Computed properties of RbSrBr2I (P4/mmm)

RbSrBr2I was modelled from CsPbBr2I (P4/mmm; itself made from CsPbBr3 by substitution) by replacing Cs by Rb, then replacing Pb by Sr.

The geometry is from PBE (Quantum ESPRESSO, 80 Ry cutoff) under symmetry constraints. Single-point runs followed with the hybrid HSE06 (VASP). Values from the machine-learned potential PET-OMAD-S follow a separate relaxation.

Computing times, on virtual CPUs of a shared Intel Xeon (Granite Rapids) server
Method | k-points | One run
PBE (Quantum ESPRESSO) | 5×5×4 | 4.3 min on 1 CPU
MS2 (GPAW) | 5×5×4 | not given
HSE06 (VASP) | 3×3×3 | not given
PET-OMAD-S | n/a | under 1 s on 1 CPU
One run is the wall time to compute the 5-atom cell from scratch, at fixed geometry with those k-points, plus any analysis of its bands, orbitals and charges, which differs between methods.

A machine-learned potential finds that this structure, once disturbed, distorts and gains at least 54 meV per atom. The HSE06 k-mesh misses a band edge, which was reached by a step of 0.12 eV along the PBE bands. Spin-orbit coupling is left out of the properties listed below, though the crystal holds I. The formation energy's elemental references include the Br2 molecule and the I2 molecule.

data_RbSrBr2I
_symmetry_space_group_name_H-M 'P4/mmm'
_symmetry_Int_Tables_number 123
_cell_length_a 5.971
_cell_length_b 5.971
_cell_length_c 6.527
_cell_angle_alpha 90
_cell_angle_beta 90
_cell_angle_gamma 90
loop_
_atom_site_label
_atom_site_fract_x
_atom_site_fract_y
_atom_site_fract_z
Br1 0 0.5 0.5
I1 0.5 0.5 0
Rb1 0 0 0
Sr1 0.5 0.5 0.5

Sr has 4 Br at 2.99 and 2 I at 3.26 Å.

Property | Method and value
Band gap (eV) | PBE gives 3.69, HSE06 gives 4.75
Formation energy (eV/atom) | PBE gives −1.942, PET-OMAD-S gives −1.931
Volume per atom (Å³) | PBE gives 46.54, PET-OMAD-S gives 43.82
Bulk modulus (GPa) | PET-OMAD-S gives 16
Shear modulus (GPa) | PET-OMAD-S gives 7

In PBE the gap is indirect; the valence edge is mainly I p and Br p; the conduction edge is mainly Rb s, Br s and I s.

At 0 K, PBE finds it unstable, with imaginary vibration at the zone centre (down to 37i cm⁻¹).